Monoclinic Cd5SSeTe3 from first principles

The starting structure is that of CdTe (F-43m), with 1/5 of the Te replaced by Se and 1/5 of the Te replaced by S in one ordered arrangement.

The geometry is from HSE06 (our DFT code, 420 eV cutoff) under symmetry constraints. Single-point runs followed with r2SCAN+SOC (our DFT code). Values from r2SCAN (our DFT code) follow a separate relaxation.

Computing times, on virtual CPUs of a shared AMD EPYC server
Method | k-points | One run
HSE06 (our DFT code) | 6×4×6 | 2 min on 8 CPUs
HSE06 (VASP) | 4×3×4 | not given
r2SCAN (our DFT code) | 6×4×6 | 2.4 min on 2 CPUs
TM (VASP) | 6×4×6 | not given
r2SCAN+SOC (our DFT code) | 6×4×6 | 2.8 min on 4 CPUs
HISS (our DFT code) | 4×3×4 | 1.7 min on 4 CPUs
One run is the wall time to compute the 10-atom cell from scratch, at fixed geometry with those k-points, plus any analysis of its bands, orbitals and charges, which differs between methods. Semilocal runs correct the energies, forces and stresses of HSE06 (VASP) and HISS (our DFT code) for a coarse k-mesh, and a single run's time leaves them out.

The formation energy's elemental references include the S8 molecule.

The crystal is monoclinic, Cm (No. 8), with a = 23.366 Å, b = 4.482 Å, c = 6.310 Å, β = 105.6°. Its sites are S 2a (0.7036, 0, 0.953); Se 2a (0.2945, 0, 0.542); Cd 2a (0.9997, 0, 0.019), 2a (0.6099, 0, 0.628), 2a (0.2056, 0, 0.170), 2a (0.7906, 0, 0.775), 2a (0.3943, 0, 0.413); Te 2a (0.8927, 0, 0.142), 2a (0.5018, 0, 0.752), 2a (0.1074, 0, 0.355).

At 0 K, PBEsol in our DFT code finds no imaginary vibration at the zone centre.

Property | HSE06 | r2SCAN | r2SCAN+SOC
Band gap (eV) | 1.18 | 0.81 | 0.68
Formation energy (eV/atom) | −0.650 | −0.638 | n/a
Volume per atom (Å³) | 31.82 | 31.71 | n/a
Harmonic-mean electron mass (m_e) | n/a | 0.096 | 0.090
Harmonic-mean hole mass (m_e) | n/a | 0.44 | 0.20

In HSE06 the gap is nearly direct; the valence edge is mainly Te p; the conduction edge is mainly Cd s and Te s. PBEsol in our DFT code disagrees on the band gap, giving 0.31 eV. The hybrid HISS in our DFT code disagrees on the band gap, giving 1.51 eV.